Relaxed structures: CaCo2As2

In CaCo2As2, one Ca atom in 6 was replaced by Na or Sr. All runs used one cell of 30 atoms, in which the atoms and the lattice relaxed.

CaCo2As2 (Cmme), spin-polarized, relaxed in PBEsol:
{"group": "Cmme", "cell": {"a": 5.721, "b": 5.725, "c": 9.369}, "sites": [["As", "4b", 0.25, 0, 0.5], ["As", "4g", 0, 0.25, 0.8689], ["Ca", "4g", 0, 0.25, 0.2526], ["Co", "4a", 0.25, 0, 0], ["Co", "4g", 0, 0.25, 0.6202]]}

CaCo2As2 (Cmme), spin-polarized, relaxed in r2SCAN (doubtful):
{"group": "Cmme", "cell": {"a": 5.816, "b": 5.817, "c": 9.317}, "sites": [["As", "4b", 0.25, 0, 0.5], ["As", "4g", 0, 0.25, 0.8704], ["Ca", "4g", 0, 0.25, 0.2511], ["Co", "4a", 0.25, 0, 0], ["Co", "4g", 0, 0.25, 0.617]]}

Na substituting for Ca in CaCo2As2 (Cmme), 1 in 6, spin-polarized, relaxed in PBEsol:
{"group": "Cmm2", "cell": {"a": 5.711, "b": 17.123, "c": 9.391}, "sites": [["As", "2a", 0, 0, 0.8702], ["As", "2b", 0, 0.5, 0.1293], ["As", "4c", 0.25, 0.25, 0.4992], ["As", "4e", 0, 0.1677, 0.1309], ["As", "4e", 0, 0.3334, 0.8685], ["As", "8f", 0.2496, 0.0829, 0.5007], ["Ca", "2b", 0, 0.5, 0.7484], ["Ca", "4e", 0, 0.1668, 0.7474], ["Ca", "4e", 0, 0.3335, 0.2531], ["Co", "2a", 0, 0, 0.6234], ["Co", "2b", 0, 0.5, 0.3789], ["Co", "4c", 0.25, 0.25, 0.9997], ["Co", "4e", 0, 0.1656, 0.3794], ["Co", "4e", 0, 0.3332, 0.6203], ["Co", "8f", 0.2497, 0.0837, 0.0009], ["Na", "2a", 0, 0, 0.2464]]}

Na substituting for Ca in CaCo2As2 (Cmme), 1 in 6, spin-polarized, relaxed in r2SCAN (doubtful):
{"group": "Cmm2", "cell": {"a": 5.809, "b": 17.417, "c": 9.326}, "sites": [["As", "2a", 0, 0, 0.8699], ["As", "2b", 0, 0.5, 0.1288], ["As", "4c", 0.25, 0.25, 0.4993], ["As", "4e", 0, 0.1679, 0.1296], ["As", "4e", 0, 0.3335, 0.8701], ["As", "8f", 0.2499, 0.0831, 0.5002], ["Ca", "2b", 0, 0.5, 0.7491], ["Ca", "4e", 0, 0.1668, 0.7494], ["Ca", "4e", 0, 0.3335, 0.2512], ["Co", "2a", 0, 0, 0.6186], ["Co", "2b", 0, 0.5, 0.3813], ["Co", "4c", 0.25, 0.25, 0], ["Co", "4e", 0, 0.1659, 0.3824], ["Co", "4e", 0, 0.3334, 0.6169], ["Co", "8f", 0.2482, 0.0828, 0.0013], ["Na", "2a", 0, 0, 0.2486]]}

Sr substituting for Ca in CaCo2As2 (Cmme), 1 in 6, spin-polarized, relaxed in PBEsol:
{"group": "Cmm2", "cell": {"a": 5.753, "b": 17.241, "c": 9.379}, "sites": [["As", "2a", 0, 0, 0.8702], ["As", "2b", 0, 0.5, 0.1281], ["As", "4c", 0.25, 0.25, 0.501], ["As", "4e", 0, 0.1678, 0.1302], ["As", "4e", 0, 0.3324, 0.8681], ["As", "8f", 0.2492, 0.4161, 0.5017], ["Ca", "2b", 0, 0.5, 0.7479], ["Ca", "4e", 0, 0.1666, 0.7473], ["Ca", "4e", 0, 0.3334, 0.2529], ["Co", "2a", 0, 0, 0.6205], ["Co", "2b", 0, 0.5, 0.3817], ["Co", "4c", 0.25, 0.25, 0.9996], ["Co", "4e", 0, 0.1676, 0.3811], ["Co", "4e", 0, 0.3329, 0.6204], ["Co", "8f", 0.2484, 0.4153, 0.998], ["Sr", "2a", 0, 0, 0.2517]]}

Sr substituting for Ca in CaCo2As2 (Cmme), 1 in 6, spin-polarized, relaxed in r2SCAN (doubtful):
{"group": "Cmm2", "cell": {"a": 5.841, "b": 17.524, "c": 9.341}, "sites": [["As", "2a", 0, 0, 0.8713], ["As", "2b", 0, 0.5, 0.1267], ["As", "4c", 0.25, 0.25, 0.501], ["As", "4e", 0, 0.1681, 0.129], ["As", "4e", 0, 0.3323, 0.8694], ["As", "8f", 0.2491, 0.4161, 0.5021], ["Ca", "2b", 0, 0.5, 0.7493], ["Ca", "4e", 0, 0.1666, 0.7485], ["Ca", "4e", 0, 0.3335, 0.2513], ["Co", "2a", 0, 0, 0.6177], ["Co", "2b", 0, 0.5, 0.3853], ["Co", "4c", 0.25, 0.25, 0.9994], ["Co", "4e", 0, 0.1676, 0.3845], ["Co", "4e", 0, 0.3328, 0.6175], ["Co", "8f", 0.2482, 0.4151, 0.9976], ["Sr", "2a", 0, 0, 0.2501]]}
